Crystal record: Sr2CrTaO6 (P4/mcc)

This crystal was derived from Sr2CrTaO6 (I4/m) by rearranging the Cr and Ta atoms into a pattern of space group P4/mcc.

VASP relaxed the cell in r2SCAN, with PBE PAW potentials (O, Cr, Sr_sv, Ta_pv), a 520 eV cutoff, Gaussian smearing of 0.02 eV. That geometry also served for G0W0@r2SCAN (VASP).

Computing times, on virtual CPUs of a shared Intel Xeon server
Method | k-points | One run
r2SCAN (VASP) | 4×4×3 | not given
LAK (VASP) | 4×4×3 | not given
r2SCANh (VASP) | 2×2×2 | not given
HSE06 (VASP) | 2×2×2 | not given
G0W0@r2SCAN (VASP) | 3×3×2 | not given
evGW0@r2SCAN (VASP) | 2×2×2 | not given
PBEsol+DMFT (w2dynamics) | 6×6×4 | 13 min on 8 CPUs
One run is the wall time to compute the 20-atom cell from scratch, at fixed geometry with those k-points, plus any analysis of its bands, orbitals and charges, which differs between methods. DMFT's k-points and times are for primitive cells, which can have fewer atoms, and one run covers its bands and all the iterations of its loop.

The G0W0@r2SCAN gap is rough, as its basis and k-mesh aren't fully converged. Bulk Sr2CrTaO6 (P4/mcc order) was computed with parallel spins. At its relaxed geometry under PBEsol, one antiparallel start ends about 135 meV per magnetic atom lower, so the moment, gap and stability given are not the ground state's.

The crystal is tetragonal (P4/mcc). Its primitive cell in extended XYZ format, in Å:
20
Lattice="0 -5.5526 0 -5.5526 0 0 0 0 -8.031" pbc="T T T"
O 0 0 -6.033
O -2.776 -2.776 -2.017
O 0 0 -2.017
O -2.776 -2.776 -6.033
O -1.239 -1.563 -0.009
O -3.99 -4.314 -4.025
O -1.563 -1.239 -4.025
O -4.314 -3.99 -0.009
O -3.99 -1.239 -0.009
O -1.239 -3.99 -4.025
O -4.314 -1.563 -4.025
O -1.563 -4.314 -0.009
Cr 0 0 -0.009
Cr 0 0 -4.025
Ta -2.776 -2.776 -4.025
Ta -2.776 -2.776 -0.009
Sr 0 -2.776 -6.033
Sr -2.776 0 -2.017
Sr -2.776 0 -6.033
Sr 0 -2.776 -2.017

At 0 K, the machine-learned potential PET-OMat-S finds it unstable, with imaginary vibration at the zone centre (down to 59i cm⁻¹). In r2SCAN another ordering, of space group I4/m, lies 35 meV/atom lower.

Method | Band gap (eV) | Formation energy (eV/atom) | Spin moment per atom (μB) | Volume per atom (Å³)
r2SCAN | 1.46 | −3.140 | 0.30 | 12.38
G0W0@r2SCAN | 2.58 | n/a | n/a | n/a

In r2SCAN the valence edge is mainly Cr d and O p; the conduction edge is mainly Ta d and Cr d. The self-consistent evGW0@r2SCAN in the program VASP gives a band gap of 2.93 eV. PBEsol in the program VASP disagrees on the band gap, giving 0.29 eV. Dynamical mean-field theory (PBEsol+DMFT in w2dynamics; U = 5.7 eV and J = 0.7 eV on Cr d; a static U of 8 eV on O p) describes the paramagnet at 600 K. Such results depend on U and J, and a gap is typically 0.6 eV off. The paramagnet is an insulator, whose states are 76% Cr d just below the gap and 19% just above. It has a gap of about 2.3 eV and unscreened d moments of up to 2.9 μB.

A sample of this composition has been made, with a cell that fits I4/m (Barnes et al., 2006).